Relaxed structures: PtCu

One point defect at a time was put into PtCu: Cu vacancy; Cu-on-Pt antisite; N interstitial. The perfect cell has 32 atoms. Its lattice was held, and the atoms relaxed.

A neutral Cu-on-Pt antisite in PtCu (R-3m), 32-atom cell, relaxed in PBE (Quantum ESPRESSO):
{"group": "R-3m", "cell": {"a": 10.92, "c": 12.951}, "sites": [["Cu", "3a", 0, 0, 0], ["Cu", "3b", 0, 0, 0.5], ["Cu", "9d", 0, 0.5, 0.5], ["Cu", "18g", 0, 0.2507, 0.5], ["Cu", "18h", 0.082, 0.1641, 0.1657], ["Pt", "9e", 0, 0.5, 0], ["Pt", "18f", 0, 0.2477, 0], ["Pt", "18h", 0.0838, 0.1675, 0.6668]]}

A neutral N interstitial in PtCu (R-3m), 32-atom cell, relaxed in PBE (Quantum ESPRESSO):
{"group": "R3m", "cell": {"a": 10.92, "c": 12.951}, "sites": [["Cu", "3a", 0, 0, 0.9986], ["Cu", "9b", 0.0828, 0.1657, 0.6664], ["Cu", "9b", 0.1694, 0.3389, 0.3335], ["Cu", "9b", 0.1803, 0.0901, 0.337], ["Cu", "18c", 0.0835, 0.4153, 0.6659], ["N", "3a", 0, 0, 0.2543], ["Pt", "3a", 0, 0, 0.5022], ["Pt", "9b", 0.004, 0.502, 0.4985], ["Pt", "9b", 0.0876, 0.1753, 0.1636], ["Pt", "9b", 0.1661, 0.0831, 0.8336], ["Pt", "18c", 0.0022, 0.2508, 0.5002]]}
